Crystal record: Se8S (P1)

This crystal was built from Te (P3121) by replacing Te by Se, then replacing 11.1% of the Se by S in an ordered pattern.

We optimised the atoms and lattice with plane-wave PBE+D3(BJ) in GPAW. We then ran LDA (VASP) on the result. For comparison we relaxed it with the machine-learned potential MACE-MPA-0+D3(BJ).

Computing times, on virtual CPUs of a shared server
Method | k-points | One run
PBE+D3(BJ) (GPAW) | 5×5×5 | 2.2 min on 2 CPUs
LDA (VASP) | 5×5×5 | not given
MACE-MPA-0+D3(BJ) | n/a | under 1 s on 1 CPU
One run is the wall time to compute the 9-atom cell from scratch, at fixed geometry with those k-points, plus any analysis of its bands, orbitals and charges, which differs between methods.

The formation energy's elemental references include the S8 molecule. In PBE+D3(BJ), the conduction edge lies off the points of symmetry and was only roughly located, which at times puts the electron mass 10% or more off. In PBE+D3(BJ), the valence edge lies off the points of symmetry and was only roughly located, which at times puts the hole mass 10% or more off.

Triclinic, P1 (No. 1), with a = 6.455 Å, b = 6.489 Å, c = 6.510 Å, α = 65.8°, β = 66.0°, γ = 65.1°
S (0.041, 0.039, 0.254)
Se (0.358, 0.360, 0.612), (0.696, 0.696, 0.944), (0.379, 0.138, 0.140), (0.721, 0.467, 0.479), (0.057, 0.805, 0.807), (0.246, 0.501, 0.251), (0.585, 0.830, 0.585), (0.917, 0.165, 0.927)

Property | PBE+D3(BJ) | MACE-MPA-0+D3(BJ) | LDA
Band gap (eV) | 0.57 | n/a | 0.48
Formation energy (eV/atom) | 0.000 | 0.002 | n/a
Volume per atom (Å³) | 24.05 | 28.42 | n/a
Bulk modulus (GPa) | n/a | 20 | n/a
Harmonic-mean electron mass (m_e) | 0.125 | n/a | 0.111
Harmonic-mean hole mass (m_e) | 0.26 | n/a | 0.24

In PBE+D3(BJ) the gap is indirect; the valence edge is mainly Se p; the conduction edge is mainly Se p.

At 0 K, MACE-MPA-0+D3(BJ) finds no imaginary vibration in a supercell of 72 atoms.